Relaxed structures: K2OsBr6

A uniaxial stress strained K2OsBr6 along [001]. Positive strain is tensile. The atoms and the rest of the lattice relaxed, so that the only stress is the imposed one.

K2OsBr6 (Fm-3m), -2% uniaxial strain along [001], spin-polarized, relaxed in PBEsol (VASP):
{"group": "I4/mmm", "cell": {"a": 7.276, "c": 10.003}, "sites": [["Br", "4e", 0, 0, 0.2469], ["Br", "8h", 0.2407, 0.2407, 0], ["K", "4d", 0, 0.5, 0.25], ["Os", "2a", 0, 0, 0]]}

K2OsBr6 (Fm-3m), -1% uniaxial strain along [001], spin-polarized, relaxed in PBEsol (VASP):
{"group": "I4/mmm", "cell": {"a": 7.245, "c": 10.105}, "sites": [["Br", "4e", 0, 0, 0.2447], ["Br", "8h", 0.2417, 0.2417, 0], ["K", "4d", 0, 0.5, 0.25], ["Os", "2a", 0, 0, 0]]}

K2OsBr6 (Fm-3m), +1% uniaxial strain along [001], spin-polarized, relaxed in PBEsol (VASP):
{"group": "I4/mmm", "cell": {"a": 7.192, "c": 10.309}, "sites": [["Br", "4e", 0, 0, 0.2404], ["Br", "8h", 0.2433, 0.2433, 0], ["K", "4d", 0, 0.5, 0.25], ["Os", "2a", 0, 0, 0]]}

K2OsBr6 (Fm-3m), +2% uniaxial strain along [001], spin-polarized, relaxed in PBEsol (VASP):
{"group": "I4/mmm", "cell": {"a": 7.169, "c": 10.411}, "sites": [["Br", "4e", 0, 0, 0.2383], ["Br", "8h", 0.2439, 0.2439, 0], ["K", "4d", 0, 0.5, 0.25], ["Os", "2a", 0, 0, 0]]}

K2OsBr6 (Fm-3m), +2% uniaxial strain along [001], other dimensions held, spin-polarized, relaxed in PBEsol (VASP):
{"group": "I4/mmm", "cell": {"a": 7.217, "c": 10.411}, "sites": [["Br", "4e", 0, 0, 0.2383], ["Br", "8h", 0.2425, 0.2425, 0], ["K", "4d", 0, 0.5, 0.25], ["Os", "2a", 0, 0, 0]]}
